Computed properties of Ti6SeO5 (P-62m)

This crystal was modelled from TiS (P-6m2) by replacing S by O, then replacing 16.7% of the O by Se in an ordered pattern.

Our DFT code relaxed the cell in r2SCAN, with our DFT code's soft PAW datasets, plane waves to 500 eV, Gaussian smearing of 0.1 eV. A copy was also relaxed with the hybrid HSE06 (our DFT code) and PBEsol (our DFT code).

Computing times, on virtual CPUs of a shared AMD EPYC server
Method | k-points | One run
r2SCAN (our DFT code) | 7×7×5 | 26 s on 1 CPU
PBEsol (our DFT code) | 7×7×5 | 29 s on 1 CPU
LAK (VASP) | 7×7×5 | not given
HSE06 (our DFT code) | 7×7×5 | 79 s on 6 CPUs
RPA@r2SCAN (VASP) | n/a | not given
PBEsol+DMFT (w2dynamics) | 8×8×6 | not given
One run is the wall time to compute the 12-atom cell from scratch, at fixed geometry with those k-points, plus any analysis of its bands, orbitals and charges, which differs between methods. The RPA's time for a cell covers about twenty starts of its program, on the primitive cell and several k-meshes, which count as one run. DMFT's k-points and times are for primitive cells, which can have fewer atoms, and one run covers its bands and all the iterations of its loop.

{"space_group": "P-62m (No. 189)", "abc_angstrom": [5.082, 5.082, 5.838], "angles": [90, 90, 120], "sites": [["Se", "1b", 0, 0, 0.5], ["O", "1a", 0, 0, 0], ["O", "2d", 0.3333, 0.6667, 0.5], ["O", "2c", 0.3333, 0.6667, 0], ["Ti", "6i", 0, 0.6428, 0.2402]]}

Ti has 5 O at 2.16 to 2.29 and 1 Se at 2.37 Å.

Property | Method and value
Formation energy (eV/atom) | r2SCAN gives −2.239, HSE06 gives −2.118, PBEsol gives −2.160
Volume per atom (Å³) | r2SCAN gives 10.88, HSE06 gives 10.71, PBEsol gives 10.65
Bulk modulus (GPa) | HSE06 gives 223, PBEsol gives 217
Shear modulus (GPa) | HSE06 gives 143, PBEsol gives 132
Debye temperature from elasticity (K) | HSE06 gives 746, PBEsol gives 718

It has no band gap in r2SCAN. It has none in HSE06 either. The machine-learned potential MACE-MPA-0 disagrees on the shear modulus, giving 46 GPa. Dynamical mean-field theory (PBEsol+DMFT in w2dynamics; U = 4.6 eV and J = 0.57 eV on Ti d; a static U of 8 eV on O p and 3 eV on Se p) describes the paramagnet at 600 K. Such results depend on U and J, and some true Mott insulators stay metals. The paramagnet is a semimetal, or has a gap too narrow to survive at this temperature. It has no large unscreened d moment.

At 0 K, r2SCAN finds no imaginary vibration at the zone centre. Its r2SCAN energy of mixing from TiO and TiSe in the P-6m2 structure is +247 meV/atom. The RPA's numerical error is about 5 meV per atom in a crystal with a clear gap and 15 in one without, or at times three times that, so it doesn't resolve smaller differences. In RPA@r2SCAN (VASP), at the r2SCAN geometry, this crystal's formation energy from the elements is −2.166 eV/atom.